Sr2CaAg3 (P4/mmm)

This crystal was modelled from Sr2CaMg3 (P4/mmm) by replacing Mg by Ag.

The geometry is from r2SCAN (our DFT code, 500 eV cutoff) under symmetry constraints. Values from PBEsol (our DFT code) follow a separate relaxation.

Computing times, on virtual CPUs of a shared AMD EPYC server
Method | k-points | One run
r2SCAN (our DFT code) | 9×9×3 | 34 s on 1 CPU
PBEsol (our DFT code) | 9×9×3 | 21 s on 1 CPU
OFR2 (VASP) | 9×9×3 | not given
revTPSS (VASP) | 9×9×3 | not given
HSE06 (our DFT code) | 7×7×3 | 36 s on 4 CPUs
HSE12 (our DFT code) | 7×7×3 | 43 s on 4 CPUs
One run is the wall time to compute the 6-atom cell from scratch, at fixed geometry with those k-points, plus any analysis of its bands, orbitals and charges, which differs between methods.

The plasma energy is the unscreened one, from the bands' slopes on the Fermi surface, which was sampled on a fine grid of its own, and not on the k-mesh. It is not the plasmon's energy, which is shifted by transitions between bands. Among metals that have been measured, Drude fits to optical data mostly come within 10% of such values for simple and noble metals. They are up to about 40% lower for transition metals and their compounds, and lower still for strongly correlated ones. The mean over directions is a root mean square. The resistivity is only the part that phonons cause in a perfect, ordered crystal, by the Boltzmann equation with harmonic phonons and no thermal expansion. In tests, half of 74 compounds measured 1.1 to 2 times r2SCAN's value, or 1.2 to 2.1 times PBEsol's, in part from their defects. A quarter measured more, carbides often several times as much, and a few about a third less than was computed. The mean over directions is the inverse of the mean conductivity, and is near a polycrystal's value.

The crystal is tetragonal, P4/mmm (No. 123), with a = 3.849 Å, c = 11.378 Å. Its sites are Ag 1d (1/2, 1/2, 1/2), 2h (1/2, 1/2, 0.1420); Ca 1a (0, 0, 0); Sr 2g (0, 0, 0.3273).

Property | r2SCAN | PBEsol
Formation energy (eV/atom) | −0.243 | −0.241
Volume per atom (Å³) | 28.10 | 26.92
Resistivity from phonons at 300 K (mean over directions), in μΩ cm | 18.5 | 17.8
Drude plasma energy (mean over directions), in eV | 5.28 | 5.20

It has no band gap in r2SCAN. It has none in HSE06 or HSE12 either. Local-orbital BLYP in the program SIESTA disagrees on the formation energy, giving −0.448 eV/atom.

At 0 K, r2SCAN finds no imaginary vibration in a supercell of 192 atoms.